PbGe3Sn2S2Se4 (Amm2)

PbGe3Sn2S2Se4 was built from Pb2SnSSe2 (I4mm; itself made from PbSe by substitution) by replacing 75% of the Pb by Ge in an ordered pattern.

We optimised the atoms and lattice with plane-wave r2SCAN in our DFT code, keeping the symmetry. We then ran the hybrid HSE06 (VASP) on the result. For comparison we relaxed it with PBEsol (our DFT code).

Computing times, on virtual CPUs of a shared AMD EPYC server
Method | k-points | One run
r2SCAN (our DFT code) | 4×4×4 | 92 s on 1 CPU
r2SCAN (VASP) | 4×4×4 | not given
PBEsol (our DFT code) | 4×4×4 | 39 s on 1 CPU
HLE17 (VASP) | 4×4×4 | not given
B1WC (VASP) | 2×2×2 | not given
HSE06 (VASP) | 2×2×2 | not given
One run is the wall time to compute the 12-atom cell from scratch, at fixed geometry with those k-points, plus any analysis of its bands, orbitals and charges, which differs between methods.

A machine-learned potential finds that this structure, once disturbed, distorts and gains at least 28 meV per atom. Spin-orbit coupling is left out of the properties listed below, though the crystal holds Pb. The formation energy's elemental references include the S8 molecule.

Orthorhombic, Amm2 (No. 38), with a = 5.820 Å, b = 5.818 Å, c = 17.823 Å
S 2a (0, 0, 0.8162), 2b (1/2, 0, 0.3180)
Se 2b (1/2, 0, 0.6639), 2a (0, 0, 0.1667), 2a (0, 0, 0.4783), 2b (1/2, 0, 0.0015)
Sn 2a (0, 0, 0.0115), 2b (1/2, 0, 0.5081)
Ge 2a (0, 0, 0.6830), 2b (1/2, 0, 0.1826), 2a (0, 0, 0.3333)
Pb 2b (1/2, 0, 0.8370)

Sn has 5 Se at 2.77 to 2.97 Å; Pb has 4 S at 2.93 and 2 Se at 2.93 to 3.08 Å.

The polar vibrations of monochalcogenides of Ge, Sn or Pb are sensitive to the pseudopotential, the basis and, with a narrow gap or none, the k-mesh. Under one functional, two programs can differ on them by tens of cm⁻¹, and even on whether the cell is stable, so a difference between methods needn't come from the functional. At 0 K, PBEsol finds it unstable, with imaginary vibration at the zone centre (down to 126i cm⁻¹).

Property | r2SCAN | HSE06 | PBEsol
Band gap (eV) | 0.40 | 0.61 | 0.10
Formation energy (eV/atom) | −0.298 | n/a | −0.332
Volume per atom (Å³) | 25.14 | n/a | 23.86
Harmonic-mean electron mass (m_e) | 0.249 | n/a | n/a
Harmonic-mean hole mass (m_e) | 0.13 | n/a | n/a

In r2SCAN the gap is indirect; the valence edge is mainly Se p and Sn s. mBJ in the program VASP has no result, as it failed a test of convergence.